KNa2YBr3Cl3 (P1)

KNa2YBr3Cl3 was modelled from KNa2YCl6 (R3) by replacing 50% of the Cl by Br in an ordered pattern.

How was it computed?
HSE06: hybrid DFT (VASP), gave the structure
r2SCAN: meta-GGA DFT (VASP), relaxed for itself
PET-MAD-S 1.6: machine-learned potential, relaxed for itself

Computing times, on virtual CPUs of a shared Intel Xeon server
Method | k-points | One run
HSE06 (VASP) | 2×2×2 | 5.5 min on 6 CPUs
r2SCAN (VASP) | 4×4×4 | 5.2 min on 2 CPUs
SCAN (VASP) | 4×4×4 | 10 min on 2 CPUs
mTASK (VASP) | 4×4×4 | 30 min on 2 CPUs
HSEsol (VASP) | 2×2×2 | 2.8 min on 8 CPUs
PET-MAD-S 1.6 | n/a | under 1 s on 1 CPU
One run is the wall time to compute the 10-atom cell from scratch, at fixed geometry with those k-points, plus any analysis of its bands, orbitals and charges, which differs between methods. Semilocal runs correct the energies, forces and stresses of HSE06 (VASP) for a coarse k-mesh, and a single run's time leaves them out.

The formation energy's elemental references include the Br2 molecule. The HSE06 k-mesh is coarse, which can put its gap about 0.05 eV off.

What does the calculation predict?
Band gap (eV): HSE06 gives 6.00, r2SCAN gives 5.19
Formation energy (eV/atom): HSE06 gives −2.081, r2SCAN gives −2.223, PET-MAD-S 1.6 gives −2.234
Volume per atom (Å³): HSE06 gives 31.49, r2SCAN gives 30.54, PET-MAD-S 1.6 gives 30.82
Bulk modulus (GPa): PET-MAD-S 1.6 gives 17

In HSE06 the valence edge is mainly Br p.

What is known of its stability?
At 0 K, PET-MAD-S 1.6 finds no imaginary vibration in a supercell of 80 atoms.

Where are the atoms?
The crystal is triclinic, P1 (No. 1), with a = 7.336 Å, b = 7.369 Å, c = 7.909 Å, α = 62.2°, β = 63.2°, γ = 60.3°. Its sites are Na (0.213, 0.208, 0.394), (0.703, 0.695, 0.864); Br (0.126, 0.777, 0.658), (0.429, 0.136, 0.670), (0.915, 0.341, 0.180); Cl (0.769, 0.433, 0.655), (0.345, 0.571, 0.193), (0.563, 0.904, 0.202); K (0.993, 0.987, 0.005); Y (0.521, 0.526, 0.446). K has 3 Br at 3.20 to 3.41 and 3 Cl at 3.06 to 3.38 Å; Na has 3 Br at 2.88 to 3.08 and 3 Cl at 2.80 to 3.22 Å; Y has 3 Br at 2.80 to 2.82 and 3 Cl at 2.62 to 2.66 Å.